Relaxed structures: Ga2AlAs3

One point defect at a time was put into Ga2AlAs3: Ga-on-Al antisite; Ga vacancy; Al-on-Ga antisite. The perfect cell has 30 atoms. Its lattice was held, and the atoms relaxed.

A neutral Ga-on-Al antisite in Ga2AlAs3 (Imm2), 30-atom cell, relaxed in PBEsol (GPAW):
30
Lattice="-6.0342 -6.0379 -2.8421 6.0342 -6.0379 -2.8421 0 -8.0506 5.6843" pbc="T T T"
Ga -2.012 -10.062 -2.841
Ga 2.012 -10.062 -2.841
Ga -2.013 -6.037 -2.842
Ga 2.013 -6.037 -2.842
As 0 -18.11 -1.418
As 0 -14.089 -1.416
As -4.027 -10.064 -1.423
As 0 -10.063 -1.415
As 4.027 -10.064 -1.423
As -4.023 -6.038 -1.42
As 0 -6.037 -1.416
As 4.023 -6.038 -1.42
Al 0 -16.101 -0.002
Ga -4.021 -12.078 0.002
Al 0 -12.076 -0.005
Ga 4.021 -12.078 0.002
Ga -4.023 -8.052 0.001
Ga 4.023 -8.052 0.001
Al 0 -8.05 -0.004
Al 0 -4.026 -0.002
As -2.008 -16.101 1.419
As 2.008 -16.101 1.419
As -2.007 -12.076 1.419
As 2.007 -12.076 1.419
As -2.007 -8.05 1.418
As 2.007 -8.05 1.418
Ga -2.012 -10.062 2.843
Ga 2.012 -10.062 2.843
As 0 -10.067 4.266
Ga 0 -8.051 5.682

A neutral Ga vacancy in Ga2AlAs3 (Imm2), 30-atom cell, relaxed in PBEsol (GPAW):
29
Lattice="-6.0342 -6.0379 -2.8421 6.0342 -6.0379 -2.8421 0 -8.0506 5.6843" pbc="T T T"
Ga 2.012 -10.08 -2.854
Ga -2.083 -10.055 -2.765
Ga 2.015 -6.02 -2.826
As -4.022 -6.071 -1.456
As 0.009 -14.1 -1.425
As 4.014 -10.05 -1.403
As 0.011 -10.04 -1.396
As -0.01 -6.015 -1.404
As 4.042 -6.013 -1.41
As -4.015 -10.315 -1.24
Al 0.012 -16.17 -0.062
Ga -4.022 -8.135 -0.058
Al -0.053 -12.076 0
Ga 4.062 -12.076 0.024
Al 0.054 -8.016 0.064
Ga 3.967 -8.021 0.063
Al 0.071 -4.024 0.076
As -5.862 -12.095 1.259
As -2.195 -12.09 1.255
As -2.014 -16.124 1.411
As 2.008 -16.101 1.406
As 1.995 -12.053 1.421
As -2.019 -8.059 1.416
As 2.017 -7.8 1.606
Ga -2.008 -14.042 2.771
Ga -2.022 -10.129 2.79
Ga 2.011 -9.978 2.805
As 0.008 -10.092 4.266
Al 0.002 -8.007 5.612

A neutral Al-on-Ga antisite in Ga2AlAs3 (Imm2), 30-atom cell, relaxed in PBEsol (GPAW):
30
Lattice="-6.0342 -6.0379 -2.8421 6.0342 -6.0379 -2.8421 0 -8.0506 5.6843" pbc="T T T"
Ga -2.013 -10.062 -2.842
Ga 2.012 -10.063 -2.84
Ga -2.011 -6.038 -2.84
Ga 2.013 -6.038 -2.841
As 0 -14.089 -1.415
As -4.027 -10.068 -1.42
As -0.001 -10.064 -1.415
As 4.028 -10.063 -1.424
As -4.027 -6.037 -1.423
As 0.001 -6.038 -1.414
As 4.027 -6.038 -1.423
Al -0.001 -16.103 -0.004
Al -4.022 -12.076 0.002
Al -0.002 -12.076 -0.002
Ga 4.02 -12.076 0.001
Al 0.002 -8.052 -0.004
Ga 4.021 -8.052 0.001
Ga -4.022 -8.05 0.001
Al 0.003 -4.023 -0.004
As -2.007 -16.1 1.419
As 2.007 -16.102 1.419
As -6.031 -12.076 1.423
As -2.012 -12.076 1.417
As 2.007 -12.076 1.418
As -2.007 -8.051 1.418
As 2.008 -8.046 1.422
Ga -2.012 -10.063 2.844
Ga 2.012 -10.064 2.842
As 0 -10.062 4.269
Al -0.001 -8.049 5.68
